Relaxed structures from a DFT study of interstitial Mo in InP (F-43m)

They can include metastable forms and reference structures, such as a clean host or a free molecule. Learned potentials proposed many of the starting structures, and made any amorphous part.

A periodic cell (In27MoP27, charge +4, atomic moments summing to 1.6 μB), relaxed in r2SCAN+rVV10:
55
Lattice="-8.8286 0 8.8286 0 8.8286 8.8286 -8.8286 8.8286 0" pbc="T T T"
In -2.926 2.921 0.028
Mo -5.855 5.87 2.917
P -4.53 4.471 4.385
P -7.238 7.22 4.386
P -10.281 10.281 4.392
In -8.822 2.935 5.923
In -2.913 8.818 5.945
In -11.685 11.747 5.945
In -8.904 8.925 6.014
In -5.897 5.876 6.183
P -13.267 10.312 7.343
P -10.282 7.283 7.385
P -4.356 7.366 7.436
P -7.262 10.271 7.379
P -10.258 13.27 7.379
P -7.401 4.36 7.453
In -11.679 8.931 8.738
In -8.817 0.006 8.817
In -8.851 11.7 8.764
In -8.823 5.871 8.921
In -5.879 8.782 8.898
In -14.679 11.776 8.874
In -11.759 14.673 8.874
P -10.269 4.336 10.335
P -7.341 7.323 10.349
P -16.178 10.281 10.283
P -10.264 10.283 10.348
P -4.377 10.26 10.31
P -13.222 13.224 10.33
P -10.302 16.21 10.269
P -13.238 7.238 10.369
P -7.262 13.301 10.383
In -11.54 5.876 11.819
In -8.814 8.779 11.787
In -14.685 9.001 11.795
In -5.888 11.547 11.804
In -17.589 11.752 11.806
In -11.758 11.772 11.773
In -14.687 14.693 11.792
In -9.015 14.743 11.798
In -11.767 17.619 11.8
P -10.253 7.36 13.332
P -13.166 10.285 13.289
P -7.395 10.254 13.295
P -16.141 13.216 13.255
P -10.291 13.199 13.28
P -13.224 16.157 13.251
In -14.68 11.764 14.698
In -17.588 14.677 14.715
In -11.769 14.702 14.701
In -14.677 17.634 14.693
P -10.287 10.302 16.212
P -13.184 13.185 16.173
P -16.191 16.215 16.162
In -14.675 14.725 17.435

A periodic cell (In27MoP27, charge +3, atomic moments summing to 2.5 μB), relaxed in r2SCAN+rVV10:
55
Lattice="-8.8286 0 8.8286 0 8.8286 8.8286 -8.8286 8.8286 0" pbc="T T T"
In -8.84 8.822 0.03
In -5.922 8.827 2.955
In -8.846 11.754 2.955
In -5.733 3.036 3.113
P -7.382 7.352 4.425
P -10.299 10.275 4.429
P -4.364 4.479 4.511
In -5.991 5.869 5.902
In -8.859 8.804 5.94
In -11.833 11.646 5.871
In -5.889 11.797 5.924
P -10.51 13.374 7.197
P -4.372 7.263 7.281
P -7.388 4.391 7.389
P -10.334 7.335 7.37
P -13.285 10.275 7.396
P -7.382 10.299 7.536
In -9.099 12.041 8.609
In -5.711 8.672 8.726
In -11.773 2.95 8.824
In -8.873 5.89 8.828
In -11.773 8.805 8.836
In -5.893 14.677 8.829
In -5.921 2.932 8.852
In -11.824 14.734 8.92
Mo -7.532 10.358 10.206
P -10.304 4.393 10.32
P -13.284 7.353 10.32
P -7.407 7.47 10.299
P -16.208 10.289 10.319
P -10.181 10.299 10.326
P -4.489 10.291 10.307
P -7.395 13.074 10.311
P -13.282 13.225 10.319
P -10.3 16.164 10.318
In -11.806 5.866 11.708
In -5.908 5.906 11.796
In -11.787 11.804 11.819
In -8.869 14.677 11.816
In -11.785 17.623 11.803
In -9.003 8.646 11.988
P -7.407 10.292 13.168
P -10.434 7.248 13.343
P -13.281 10.29 13.253
P -16.208 13.222 13.25
P -10.334 13.242 13.287
P -13.27 16.18 13.258
In -11.801 8.889 14.734
In -8.874 11.779 14.732
In -17.611 14.723 14.71
In -11.814 14.724 14.727
In -14.738 17.632 14.724
P -10.304 10.273 16.212
P -13.245 13.232 16.206
P -16.213 16.168 16.22

A periodic cell (In27MoP27, charge +3, atomic moments summing to 2.5 μB), relaxed in r2SCAN+rVV10:
55
Lattice="-8.8286 0 8.8286 0 8.8286 8.8286 -8.8286 8.8286 0" pbc="T T T"
In -2.96 5.885 3.026
P -4.429 4.386 4.422
P -7.373 7.46 4.413
P -10.163 10.287 4.44
Mo -7.409 10.317 4.39
In -5.879 5.891 5.902
In -2.965 8.81 5.889
In -11.764 11.787 5.919
In -8.854 14.694 5.905
In -9 8.633 6.084
P -7.378 10.294 7.232
P -7.359 4.387 7.352
P -4.419 7.349 7.355
P -13.258 10.284 7.355
P -10.314 13.247 7.372
P -10.403 7.234 7.46
In -8.75 5.879 8.831
In -2.956 5.896 8.823
In -5.883 8.81 8.81
In -11.782 8.881 8.836
In -2.957 11.654 8.821
In -14.699 11.786 8.85
In -8.859 11.782 8.816
In -5.979 14.702 8.824
In -8.846 17.637 8.854
P -10.443 4.517 10.169
P -13.168 7.24 10.208
P -7.362 7.356 10.315
P -10.294 10.282 10.308
P -4.428 10.275 10.32
P -13.235 13.245 10.293
P -7.368 13.215 10.312
P -10.311 16.167 10.297
P -16.185 10.291 10.445
In -9.042 3.151 11.579
In -14.545 8.644 11.608
In -11.784 11.783 11.745
In -8.824 8.832 11.781
In -5.896 11.759 11.775
In -14.698 14.695 11.753
In -8.854 14.715 11.754
In -11.749 17.636 11.769
P -10.292 7.353 13.239
P -13.362 10.292 13.224
P -7.363 10.296 13.243
P -16.193 13.101 13.243
P -10.297 13.217 13.242
P -13.258 16.185 13.251
In -11.779 14.702 14.64
In -5.902 8.836 14.705
In -8.829 11.759 14.709
In -14.534 11.939 14.881
P -10.29 10.277 16.173
P -16.191 16.189 16.174
P -13.144 13.322 16.297

A periodic cell (In64MoP64, charge +2, atomic moments summing to 3 μB), relaxed in r2SCAN+rVV10:
129
Lattice="-11.7714 0 11.7714 0 11.7714 11.7714 -11.7714 11.7714 0" pbc="T T T"
In -0.043 0.079 0.044
In -5.867 5.858 0.015
In -8.831 8.826 0.152
In -2.943 5.868 2.942
In -8.823 5.864 2.965
In -11.776 8.825 2.959
In -5.874 8.807 2.967
In -8.831 11.763 2.967
In -11.779 14.714 2.953
P -4.416 4.404 4.417
P -7.359 7.346 4.42
P -10.299 10.286 4.419
P -13.24 13.228 4.417
In -5.835 0.082 5.836
In -8.827 2.965 5.878
In -11.771 5.888 5.886
In -5.887 5.878 5.887
In -0.014 5.858 5.864
In -14.698 8.824 5.883
In -8.828 8.818 5.893
In -2.967 8.807 5.873
In -11.769 11.757 5.887
In -5.888 11.754 5.889
In -14.702 14.715 5.878
In -8.832 14.673 5.875
P -7.359 4.412 7.359
P -10.3 7.348 7.357
P -4.42 7.346 7.359
P -13.237 10.285 7.358
P -7.356 10.287 7.356
P -16.172 13.248 7.381
P -10.298 13.222 7.358
P -13.234 16.179 7.371
In -8.827 0.154 8.825
In -11.781 2.965 8.831
In -5.878 2.964 8.828
In -14.691 5.863 8.835
In -8.828 5.887 8.829
In -2.965 5.864 8.822
In -17.509 8.825 8.823
In -11.764 8.818 8.829
In -5.892 8.819 8.827
In -0.153 8.829 8.831
In -14.69 11.761 8.827
In -8.828 11.751 8.828
In -2.966 11.764 8.831
In -11.781 14.674 8.824
In -5.874 14.673 8.833
In -8.826 17.476 8.827
P -10.297 4.411 10.297
P -13.236 7.345 10.297
P -7.356 7.348 10.3
P -16.156 10.306 10.326
P -10.3 10.288 10.3
P -4.418 10.285 10.299
P -13.246 13.228 10.31
P -7.358 13.222 10.299
P -19.106 13.262 10.324
P -10.326 16.133 10.326
P -16.185 16.177 10.315
P -13.272 19.091 10.319
In -8.831 2.965 11.781
In -11.77 5.877 11.77
In -5.885 5.888 11.771
In -14.69 8.806 11.782
In -8.829 8.818 11.763
In -2.958 8.825 11.775
In -17.65 11.762 11.778
In -11.769 11.753 11.768
In -5.887 11.757 11.769
In -14.714 14.702 11.776
In -8.824 14.674 11.781
In -2.952 14.714 11.778
In -11.777 17.637 11.776
P -13.24 4.403 13.241
P -10.297 7.346 13.236
P -16.187 7.353 13.242
P -13.244 10.295 13.243
P -7.357 10.286 13.237
P -16.185 13.231 13.243
P -10.311 13.228 13.246
P -4.416 13.228 13.24
P -19.112 16.178 13.243
P -13.245 16.174 13.244
P -7.371 16.178 13.235
P -16.18 19.119 13.247
P -13.232 22.057 13.232
P -19.101 10.308 13.276
P -22.049 13.249 13.257
P -10.32 19.09 13.273
In -8.835 5.863 14.69
In -11.783 8.807 14.689
In -5.881 8.824 14.697
In -14.714 11.762 14.714
In -8.826 11.762 14.689
In -17.652 14.702 14.715
In -11.777 14.703 14.713
In -5.877 14.714 14.703
In -14.714 17.645 14.714
In -14.713 23.539 14.713
P -13.242 7.353 16.186
P -16.184 10.295 16.184
P -10.326 10.307 16.154
P -19.117 13.227 16.182
P -13.243 13.231 16.184
P -7.38 13.248 16.172
P -22.055 16.175 16.191
P -16.183 16.174 16.183
P -10.315 16.177 16.185
P -19.109 19.089 16.155
P -13.247 19.119 16.181
P -16.194 22.055 16.194
In -8.819 8.83 17.505
In -11.778 11.763 17.649
In -14.715 14.702 17.652
In -17.652 17.636 17.652
P -13.276 10.309 19.1
P -16.181 13.228 19.117
P -10.325 13.264 19.105
P -19.099 16.131 19.1
P -13.244 16.177 19.113
P -16.156 19.089 19.11
P -19.116 22.038 19.117
P -22.029 19.126 19.174
Mo -20.606 20.702 20.596
P -13.255 13.248 22.05
P -19.175 19.127 22.031
P -16.191 16.176 22.057
P -22.085 22.032 22.086

A periodic cell (In64MoP64, atomic moments summing to 3 μB), relaxed in r2SCAN+rVV10:
129
Lattice="-11.7714 0 11.7714 0 11.7714 11.7714 -11.7714 11.7714 0" pbc="T T T"
In -0.038 0.038 0.034
In -2.952 2.955 0.002
In -8.838 8.841 0.09
In -2.944 0.008 2.944
In -5.885 2.954 2.935
In -0.002 2.952 2.949
In -11.776 8.828 2.95
In -8.831 11.77 2.947
In -8.828 5.876 2.95
In -5.88 8.826 2.954
P -4.413 4.418 4.413
P -7.357 7.352 4.415
P -10.299 10.295 4.415
P -13.24 13.244 4.417
In -5.856 0.034 5.853
In -8.827 2.948 5.884
In -2.938 2.951 5.884
In -11.771 5.884 5.887
In -5.885 5.884 5.888
In -0.013 5.887 5.874
In -14.706 8.829 5.879
In -8.828 8.824 5.886
In -2.95 8.825 5.885
In -11.772 11.767 5.885
In -5.887 11.767 5.889
In -8.832 14.698 5.876
P -7.356 4.411 7.359
P -10.299 7.352 7.358
P -4.411 7.351 7.36
P -13.242 10.295 7.358
P -7.355 10.292 7.358
P -10.298 13.233 7.357
P -16.176 13.251 7.363
P -13.238 16.187 7.363
In -8.833 0.058 8.829
In -11.774 2.948 8.831
In -5.88 2.948 8.83
In -14.708 5.876 8.83
In -8.827 5.884 8.83
In -17.567 8.836 8.821
In -11.77 8.824 8.829
In -5.883 8.824 8.83
In -0.061 8.842 8.832
In -14.71 11.769 8.826
In -8.826 11.763 8.83
In -2.943 11.767 8.831
In -11.779 14.698 8.824
In -5.872 14.696 8.834
In -8.826 17.497 8.827
In -14.716 17.649 8.831
P -10.298 4.412 10.301
P -13.241 7.352 10.3
P -7.354 7.352 10.302
P -16.171 10.309 10.316
P -10.297 10.292 10.301
P -4.41 10.294 10.302
P -13.243 13.233 10.3
P -7.354 13.232 10.302
P -19.12 13.252 10.309
P -10.323 16.145 10.327
P -16.183 16.182 10.306
P -13.249 19.118 10.309
In -8.828 2.947 11.777
In -17.656 5.898 11.773
In -11.77 5.884 11.773
In -14.703 8.825 11.777
In -8.826 8.824 11.772
In -17.656 11.774 11.772
In -11.767 11.767 11.769
In -5.882 11.764 11.773
In -14.711 14.707 11.771
In -8.822 14.696 11.783
In -17.654 17.654 11.773
In -11.773 17.652 11.774
In -14.717 20.596 11.777
P -13.244 4.418 13.245
P -16.186 7.367 13.243
P -10.296 7.352 13.245
P -13.236 10.3 13.241
P -7.354 10.294 13.245
P -16.181 13.24 13.246
P -10.298 13.231 13.247
P -4.417 13.245 13.241
P -19.123 16.182 13.245
P -13.241 16.175 13.245
P -7.362 16.191 13.236
P -16.181 19.12 13.246
P -19.111 10.31 13.258
P -22.066 13.252 13.254
P -10.313 19.112 13.26
P -13.251 22.067 13.251
In -14.717 5.891 14.713
In -11.771 8.826 14.707
In -14.713 11.764 14.714
In -8.825 11.766 14.713
In -17.656 14.708 14.715
In -11.767 14.707 14.714
In -20.597 17.65 14.712
In -14.711 17.648 14.715
In -17.649 20.597 14.709
P -13.246 7.367 16.181
P -16.186 10.3 16.191
P -10.31 10.305 16.18
P -19.126 13.234 16.184
P -13.245 13.241 16.182
P -7.363 13.253 16.175
P -22.066 16.188 16.19
P -16.18 16.175 16.184
P -10.303 16.181 16.188
P -19.115 19.117 16.176
P -13.243 19.121 16.185
P -16.179 22.067 16.18
In -8.824 8.837 17.593
In -11.771 11.773 17.656
In -14.712 14.707 17.66
In -17.651 17.651 17.651
P -13.248 10.305 19.116
P -16.181 13.232 19.129
P -10.308 13.251 19.119
P -19.098 16.143 19.101
P -13.241 16.183 19.127
P -16.167 19.112 19.113
P -19.088 22.09 19.111
P -22.044 19.074 19.15
Mo -20.603 20.569 20.613
P -19.155 19.105 22.041
P -13.256 13.255 22.066
P -16.193 16.191 22.067
P -22.094 22.096 22.119

A periodic cell (In64MoP64, charge +1, atomic moments summing to 3.7 μB), relaxed in r2SCAN+rVV10:
129
Lattice="-11.7714 0 11.7714 0 11.7714 11.7714 -11.7714 11.7714 0" pbc="T T T"
In -0.037 0.043 0.035
In -2.945 2.947 0.004
In -5.854 5.859 0.031
In -8.832 8.833 0.109
In -2.943 0.009 2.942
In -5.881 2.947 2.94
In -0.005 2.947 2.944
In -2.944 5.883 2.942
In -8.825 5.882 2.955
In -11.778 8.834 2.956
In -5.88 8.826 2.957
In -8.833 11.779 2.957
P -4.415 4.416 4.415
P -7.357 7.357 4.417
P -10.299 10.299 4.418
P -13.241 13.243 4.416
In -5.85 0.043 5.848
In -2.941 2.947 5.88
In -8.826 2.96 5.878
In -11.77 5.89 5.887
In -5.886 5.887 5.886
In -0.033 5.858 5.851
In -14.701 8.834 5.879
In -8.829 8.829 5.889
In -2.957 8.826 5.879
In -11.771 11.772 5.886
In -5.889 11.77 5.888
In -8.833 14.702 5.879
P -7.357 4.417 7.358
P -10.3 7.356 7.357
P -4.416 7.357 7.357
P -13.24 10.299 7.357
P -7.357 10.298 7.357
P -10.299 13.239 7.357
P -16.179 13.25 7.366
P -13.244 16.183 7.365
In -8.829 0.119 8.829
In -11.779 2.961 8.831
In -5.878 2.96 8.826
In -14.702 5.882 8.832
In -8.829 5.891 8.829
In -2.954 5.882 8.825
In -17.55 8.833 8.824
In -11.768 8.829 8.828
In -5.889 8.829 8.828
In -0.108 8.832 8.831
In -14.7 11.778 8.824
In -8.828 11.768 8.828
In -2.957 11.779 8.831
In -11.776 14.702 8.824
In -5.88 14.702 8.831
In -8.829 17.555 8.826
P -10.3 4.418 10.3
P -13.24 7.357 10.299
P -7.356 7.356 10.3
P -16.164 10.317 10.317
P -10.299 10.299 10.299
P -4.416 10.299 10.299
P -13.241 13.243 10.303
P -7.357 13.239 10.298
P -19.109 13.267 10.32
P -16.184 16.188 10.305
P -10.315 16.165 10.315
P -13.262 19.112 10.317
In -8.832 2.96 11.779
In -11.772 5.888 11.771
In -5.886 5.89 11.769
In -14.7 8.826 11.777
In -8.828 8.829 11.767
In -2.955 8.834 11.777
In -17.652 11.777 11.777
In -11.768 11.771 11.767
In -5.885 11.772 11.769
In -14.713 14.716 11.771
In -8.823 14.702 11.775
In -11.774 17.653 11.775
P -13.243 4.416 13.242
P -16.181 7.366 13.247
P -10.299 7.357 13.239
P -13.242 10.306 13.241
P -7.357 10.299 13.239
P -22.062 13.25 13.249
P -16.182 13.246 13.245
P -10.303 13.243 13.24
P -4.416 13.243 13.241
P -19.123 16.188 13.243
P -13.244 16.184 13.244
P -7.365 16.183 13.245
P -16.184 19.126 13.242
P -13.247 22.065 13.247
P -19.111 10.318 13.265
P -10.317 19.112 13.264
In -8.832 5.882 14.7
In -11.777 8.827 14.699
In -5.879 8.835 14.699
In -14.714 11.773 14.713
In -8.824 11.779 14.698
In -17.657 14.716 14.714
In -11.771 14.716 14.712
In -14.714 17.658 14.713
P -13.248 7.367 16.179
P -16.186 10.306 16.186
P -10.317 10.318 16.163
P -19.124 13.243 16.186
P -13.245 13.246 16.182
P -7.366 13.251 16.178
P -22.063 16.183 16.182
P -16.183 16.184 16.183
P -10.305 16.188 16.185
P -19.11 19.111 16.163
P -13.243 19.126 16.185
P -16.181 22.065 16.181
In -8.824 8.832 17.546
In -11.776 11.778 17.65
In -14.714 14.716 17.656
In -17.653 17.653 17.652
P -13.264 10.318 19.11
P -16.186 13.243 19.123
P -10.32 13.267 19.109
P -19.112 16.164 19.111
P -13.244 16.188 19.123
P -22.084 19.118 19.113
P -16.165 19.112 19.11
P -19.112 22.095 19.11
Mo -20.6 20.616 20.6
P -13.25 13.251 22.062
P -16.183 16.183 22.063
P -19.117 19.119 22.084
P -22.089 22.095 22.089

A periodic cell (In64MoP64, charge +3, atomic moments summing to 2.3 μB), relaxed in r2SCAN+rVV10:
129
Lattice="-11.7714 0 11.7714 0 11.7714 11.7714 -11.7714 11.7714 0" pbc="T T T"
In -2.95 2.938 0.015
In -5.842 5.844 0.036
In -0.078 0.071 0.059
In -8.841 8.828 0.201
In -5.871 2.938 2.935
In -2.945 5.861 2.941
In -14.712 11.768 2.944
In -11.782 14.706 2.949
In -8.819 5.861 2.98
In -11.777 8.821 2.978
In -5.874 8.813 2.982
In -8.832 11.768 2.981
P -4.417 4.406 4.42
P -7.357 7.346 4.426
P -10.296 10.284 4.425
P -13.237 13.224 4.42
In -5.819 0.071 5.812
In -0.066 5.835 5.824
In -8.823 2.965 5.88
In -11.764 5.884 5.894
In -5.888 5.877 5.892
In -14.68 8.822 5.88
In -8.826 8.817 5.899
In -2.981 8.817 5.88
In -11.766 11.754 5.891
In -5.897 11.762 5.896
In -14.707 14.706 5.874
In -8.837 14.677 5.884
P -7.359 4.41 7.362
P -10.297 7.347 7.36
P -4.423 7.348 7.361
P -13.233 10.284 7.361
P -7.358 10.289 7.359
P -16.18 13.235 7.381
P -10.296 13.22 7.36
P -13.24 16.18 7.379
In -8.83 0.18 8.827
In -11.777 2.966 8.834
In -5.879 2.962 8.825
In -14.677 5.86 8.839
In -8.828 5.886 8.829
In -2.977 5.865 8.824
In -17.452 8.828 8.814
In -11.759 8.817 8.831
In -5.898 8.818 8.828
In -0.199 8.827 8.84
In -8.827 11.748 8.83
In -14.677 11.767 8.825
In -2.982 11.769 8.833
In -11.772 14.676 8.821
In -5.876 14.674 8.842
In -8.832 17.457 8.823
P -10.295 4.409 10.298
P -13.232 7.347 10.3
P -7.359 7.348 10.298
P -16.144 10.318 10.334
P -10.299 10.289 10.299
P -4.422 10.283 10.298
P -13.241 13.239 10.307
P -7.357 13.22 10.3
P -19.098 13.263 10.332
P -10.325 16.138 10.333
P -16.187 16.172 10.312
P -13.281 19.084 10.333
In -8.834 2.961 11.779
In -11.766 5.877 11.768
In -5.894 5.882 11.762
In -14.676 8.812 11.784
In -8.83 8.818 11.759
In -2.976 8.822 11.781
In -17.642 11.77 11.788
In -11.762 11.762 11.76
In -5.888 11.754 11.769
In -14.713 14.705 11.774
In -8.815 14.675 11.78
In -11.78 17.633 11.786
P -13.237 4.406 13.241
P -10.297 7.347 13.233
P -16.185 7.367 13.245
P -13.239 10.309 13.24
P -7.359 10.284 13.234
P -22.05 13.231 13.247
P -16.179 13.24 13.249
P -10.309 13.238 13.24
P -4.416 13.223 13.241
P -19.117 16.172 13.241
P -13.248 16.17 13.249
P -7.37 16.182 13.24
P -16.186 19.103 13.242
P -13.239 22.038 13.241
P -19.096 10.317 13.286
P -10.328 19.082 13.288
In -8.834 5.865 14.68
In -11.777 8.817 14.675
In -5.877 8.821 14.68
In -14.714 11.765 14.715
In -8.825 11.769 14.675
In -17.654 14.705 14.716
In -11.773 14.705 14.714
In -14.713 17.644 14.715
P -19.097 19.085 16.147
P -13.249 7.378 16.178
P -16.188 10.309 16.191
P -10.326 10.318 16.15
P -19.121 13.239 16.189
P -13.248 13.239 16.18
P -7.382 13.24 16.176
P -22.052 16.182 16.19
P -16.18 16.17 16.181
P -10.312 16.173 16.19
P -13.243 19.106 16.187
P -16.188 22.038 16.188
In -8.816 8.826 17.464
In -11.784 11.773 17.643
In -17.644 17.633 17.648
In -14.715 14.705 17.656
P -13.28 10.321 19.1
P -16.188 13.237 19.12
P -10.33 13.265 19.099
P -19.095 16.137 19.103
P -13.239 16.173 19.117
P -16.14 19.08 19.099
P -22.019 19.163 19.186
P -19.157 22.01 19.178
Mo -20.612 20.612 20.589
P -13.256 13.243 22.044
P -19.181 19.178 22.017
P -22.026 22.009 22.043
P -16.185 16.177 22.056

A periodic cell (In27MoP27, charge +3, atomic moments summing to 2.5 μB), relaxed in r2SCAN+rVV10:
55
Lattice="-8.8286 0 8.8286 0 8.8286 8.8286 -8.8286 8.8286 0" pbc="T T T"
In -2.883 0.041 2.914
In -5.827 2.936 2.927
In -8.696 5.855 2.93
P -4.36 4.399 4.37
P -7.305 7.338 4.411
P -10.235 10.273 4.403
In -2.899 2.968 5.83
In -5.835 5.818 5.848
In -2.949 8.771 5.842
In -8.768 8.812 5.877
In -11.701 5.845 5.956
P -10.231 7.339 7.347
P -4.406 7.312 7.345
P -13.336 10.288 7.331
P -7.309 10.279 7.339
P -10.233 13.218 7.336
P -7.29 4.215 7.357
Mo -7.106 1.495 7.468
In -2.867 5.895 8.736
In -8.799 5.824 8.83
In -14.659 5.889 8.823
In -11.746 8.794 8.824
In -5.861 8.806 8.803
In -8.771 11.752 8.803
In -2.949 11.764 8.834
In -9.009 17.507 8.899
In -14.43 12.037 9.069
P -16.139 10.28 10.116
P -10.286 4.382 10.274
P -13.187 7.323 10.286
P -7.312 7.321 10.271
P -10.236 10.27 10.265
P -4.396 10.254 10.285
P -7.302 13.21 10.268
P -10.305 16.079 10.37
P -13.001 13.361 10.464
In -8.808 2.96 11.73
In -14.67 8.789 11.713
In -11.71 5.88 11.752
In -5.901 5.887 11.774
In -8.791 8.788 11.759
In -11.682 11.641 11.796
P -13.067 16.054 13.146
P -10.264 7.343 13.227
P -13.236 10.27 13.221
P -16.144 13.218 13.23
P -10.306 13.287 13.162
P -7.288 10.272 13.319
In -14.508 17.463 14.474
In -8.967 11.815 14.572
In -8.788 5.904 14.682
In -14.683 11.751 14.698
P -10.263 10.27 16.17
P -13.225 13.219 16.165
P -16.11 16.304 16.182

A periodic cell (In27MoP27, charge +3, atomic moments summing to 2.5 μB), relaxed in r2SCAN+rVV10:
55
Lattice="-8.8286 0 8.8286 0 8.8286 8.8286 -8.8286 8.8286 0" pbc="T T T"
In -3.048 5.718 3.102
P -7.347 7.346 4.381
P -10.279 10.275 4.386
P -4.488 4.324 4.464
In -11.674 11.792 5.838
In -11.76 5.87 5.894
In -5.87 5.945 5.865
In -8.781 8.852 5.881
P -7.265 4.312 7.239
P -13.394 10.44 7.159
P -7.313 10.302 7.324
P -4.391 7.337 7.353
P -10.281 13.233 7.355
P -10.268 7.359 7.493
In -12.001 9.082 8.567
In -8.629 5.687 8.684
In -5.876 8.838 8.787
In -8.787 11.739 8.784
In -11.745 14.714 8.818
In -14.716 11.786 8.882
Mo -10.374 7.444 10.156
P -10.298 4.496 10.268
P -13.07 7.357 10.282
P -7.449 7.36 10.261
P -10.29 10.139 10.264
P -16.171 10.276 10.279
P -4.387 10.271 10.278
P -13.212 13.237 10.279
P -7.346 13.242 10.275
P -10.28 16.178 10.278
In -5.867 11.763 11.669
In -8.816 14.715 11.736
In -11.746 17.645 11.743
In -14.676 8.851 11.773
In -11.775 11.743 11.769
In -17.626 11.773 11.762
In -14.71 14.699 11.758
In -8.652 8.953 11.939
P -10.298 7.353 13.149
P -13.227 10.296 13.242
P -16.172 13.236 13.218
P -10.282 13.245 13.206
P -13.206 16.167 13.212
P -7.253 10.384 13.309
In -11.78 8.837 14.704
In -14.698 11.789 14.678
In -8.898 11.763 14.69
In -17.626 14.691 14.693
In -14.725 17.547 14.663
P -10.283 10.274 16.179
P -13.221 13.22 16.159
P -16.17 16.165 16.187
In -11.773 11.761 17.619
In -14.66 14.691 17.623
In -17.643 17.644 17.641

A periodic cell (In27MoP27, charge +4, net moment 2 μB), relaxed in HSE06:
55
Lattice="-8.8286 0 8.8286 0 8.8286 8.8286 -8.8286 8.8286 0" pbc="T T T"
In -0.106 0.115 0.104
In -2.867 2.929 0.065
In -5.891 5.873 0.241
In -2.85 0.12 2.833
In -0.054 2.869 2.876
In -5.873 2.953 2.977
In -8.803 5.881 2.981
In -2.96 5.866 2.979
In -5.889 8.789 2.974
P -4.418 4.408 4.428
P -7.348 7.337 4.429
P -10.289 10.292 4.462
In -5.878 0.191 5.888
In -8.794 2.95 5.895
In -2.963 2.961 5.881
In -11.551 5.892 5.868
In -5.883 5.877 5.888
In -0.225 5.912 5.889
In -8.808 8.789 5.882
In -2.978 8.816 5.896
In -5.88 11.573 5.903
P -7.345 4.407 7.349
P -4.421 7.345 7.347
P -10.271 7.37 7.401
P -13.203 10.307 7.39
P -7.398 10.271 7.378
P -10.321 13.21 7.386
In -5.888 2.956 8.798
In -8.795 5.867 8.804
In -2.97 5.888 8.798
In -11.758 8.828 8.846
In -5.872 8.817 8.789
In -8.836 11.764 8.839
P -10.274 4.457 10.321
P -13.198 7.372 10.34
P -7.392 7.403 10.252
P -16.129 10.287 10.308
P -10.305 10.303 10.298
P -4.451 10.32 10.275
P -13.213 13.204 10.267
P -7.39 13.191 10.349
P -10.3 16.128 10.307
In -5.879 5.911 11.53
In -8.843 8.842 11.75
In -11.768 11.764 11.764
P -10.337 7.403 13.207
P -13.226 10.276 13.212
P -7.382 10.299 13.213
P -10.266 13.188 13.22
P -16.115 13.344 13.305
P -13.297 16.059 13.316
Mo -14.725 14.705 14.704
P -10.313 10.309 16.148
P -13.336 13.295 16.116
P -16.093 16.057 16.134

A periodic cell (In27MoP27, charge +2, net moment 4 μB), relaxed in HSE06:
55
Lattice="-8.8286 0 8.8286 0 8.8286 8.8286 -8.8286 8.8286 0" pbc="T T T"
In -5.889 5.882 0.126
In -2.878 0.097 2.878
In -5.871 2.944 2.94
In -2.936 5.844 2.938
In -8.813 5.877 2.938
In -5.88 8.783 2.94
P -4.406 4.393 4.411
P -7.345 7.324 4.408
P -10.265 10.3 4.44
In -5.873 0.156 5.876
In -8.805 2.942 5.88
In -2.94 2.943 5.874
In -11.626 5.88 5.863
In -5.873 5.868 5.877
In -0.124 5.883 5.889
In -8.814 8.787 5.87
In -2.932 8.783 5.883
In -5.871 11.566 5.875
P -7.338 4.393 7.346
P -4.401 7.324 7.348
P -10.271 7.343 7.374
P -7.371 10.236 7.375
P -13.201 10.295 7.377
P -10.302 13.202 7.37
In -5.874 2.942 8.812
In -8.81 5.848 8.813
In -11.75 8.807 8.829
In -5.866 8.788 8.813
In -8.818 11.743 8.819
In -11.762 14.705 8.814
In -8.867 0.094 8.873
P -10.287 4.396 10.289
P -13.204 7.342 10.309
P -7.37 7.346 10.273
P -16.135 10.296 10.313
P -10.288 10.281 10.291
P -4.436 10.299 10.269
P -13.204 13.202 10.277
P -7.369 13.201 10.306
P -10.287 16.164 10.292
In -5.855 5.887 11.623
In -8.826 8.811 11.751
In -11.757 11.742 11.762
In -17.646 11.763 11.755
P -10.304 7.343 13.204
P -13.199 10.231 13.206
P -7.372 10.298 13.204
P -10.271 13.201 13.212
P -13.212 16.159 13.22
P -16.105 13.229 13.298
Mo -14.706 14.818 14.699
P -10.306 10.296 16.142
P -13.299 13.234 16.11
P -16.188 16.156 16.192
In -11.758 11.762 17.647

A periodic cell (In27MoP27, charge +1, net moment 5 μB), relaxed in HSE06:
55
Lattice="-8.8286 0 8.8286 0 8.8286 8.8286 -8.8286 8.8286 0" pbc="T T T"
In -0.025 0.03 0.025
In -2.91 2.912 0.012
In -5.883 5.877 0.089
In -2.896 0.03 2.898
In -5.869 2.933 2.936
In -0.016 2.908 2.912
In -8.811 5.873 2.938
In -2.935 5.861 2.938
In -5.88 8.804 2.94
P -4.401 4.392 4.407
P -7.342 7.33 4.408
P -10.281 10.281 4.425
In -5.872 0.111 5.878
In -8.816 2.936 5.883
In -11.662 5.877 5.865
In -5.873 5.865 5.876
In -0.085 5.877 5.882
In -8.807 8.805 5.873
In -2.937 8.804 5.88
In -5.872 11.665 5.87
In -11.761 11.763 5.874
P -7.343 4.395 7.349
P -4.401 7.33 7.347
P -10.272 7.351 7.363
P -13.208 10.3 7.372
P -7.352 10.266 7.358
P -10.294 13.208 7.362
In -8.812 5.863 8.815
In -11.755 8.811 8.823
In -5.865 8.806 8.81
In -8.814 11.749 8.819
In -14.709 11.762 8.819
In -11.76 14.701 8.812
P -10.288 4.405 10.291
P -13.214 7.35 10.309
P -7.358 7.352 10.273
P -16.16 10.283 10.299
P -10.287 10.281 10.291
P -4.416 10.285 10.285
P -13.213 13.209 10.277
P -7.358 13.208 10.304
P -10.287 16.151 10.292
In -5.863 5.876 11.66
In -8.819 8.814 11.756
In -11.758 11.751 11.76
P -10.301 7.352 13.217
P -13.216 10.262 13.219
P -7.367 10.301 13.214
P -16.176 13.222 13.225
P -10.275 13.209 13.218
P -13.214 16.2 13.216
Mo -14.702 14.732 14.704
P -10.295 10.284 16.161
P -13.229 13.224 16.179
P -16.189 16.2 16.194
